Relaxed structures: GaSbSe2Te

In GaSbSe2Te, a fraction x of the Sb atoms was replaced by Bi. Every composition used one cell of 15 atoms with 3 of these sites, and the atoms and the lattice relaxed.

Ga3BiSb2Se6Te3 (P31m), relaxed in rev-vdW-DF2 (Quantum ESPRESSO):
{"group": "P31m", "cell": {"a": 6.885, "c": 9.7}, "sites": [["Bi", "1a", 0, 0, 0.8253], ["Ga", "3c", 0, 0.3303, 0.1967], ["Sb", "2b", "1/3", "2/3", 0.822], ["Se", "1a", 0, 0, 0.3255], ["Se", "2b", "1/3", "2/3", 0.3218], ["Se", "3c", 0, 0.6666, 0.0266], ["Te", "3c", 0, 0.3431, 0.6306]]}

Ga3Bi2SbSe6Te3 (P31m), unstable to distortion according to a learned potential, relaxed in rev-vdW-DF2 (Quantum ESPRESSO):
{"group": "P31m", "cell": {"a": 6.907, "c": 9.758}, "sites": [["Bi", "2b", "1/3", "2/3", 0.1747], ["Ga", "3c", 0, 0.6619, 0.8026], ["Sb", "1a", 0, 0, 0.1834], ["Se", "1a", 0, 0, 0.6813], ["Se", "2b", "1/3", "2/3", 0.6755], ["Se", "3c", 0, 0.335, 0.971], ["Te", "3c", 0, 0.6739, 0.3714]]}

GaBiSe2Te (P3m1), relaxed in r2SCAN+D3(BJ) (VASP):
{"group": "P3m1", "cell": {"a": 3.964, "c": 9.867}, "sites": [["Bi", "1b", "1/3", "2/3", 0.8238], ["Ga", "1c", "2/3", "1/3", 0.1961], ["Se", "1a", 0, 0, 0.0321], ["Se", "1b", "1/3", "2/3", 0.3164], ["Te", "1c", "2/3", "1/3", 0.6316]]}

GaBiSe2Te (P3m1), relaxed in rev-vdW-DF2 (Quantum ESPRESSO):
{"group": "P3m1", "cell": {"a": 4.0, "c": 9.803}, "sites": [["Bi", "1c", "2/3", "1/3", 0.1776], ["Ga", "1b", "1/3", "2/3", 0.802], ["Se", "1a", 0, 0, 0.9695], ["Se", "1c", "2/3", "1/3", 0.6779], ["Te", "1b", "1/3", "2/3", 0.373]]}
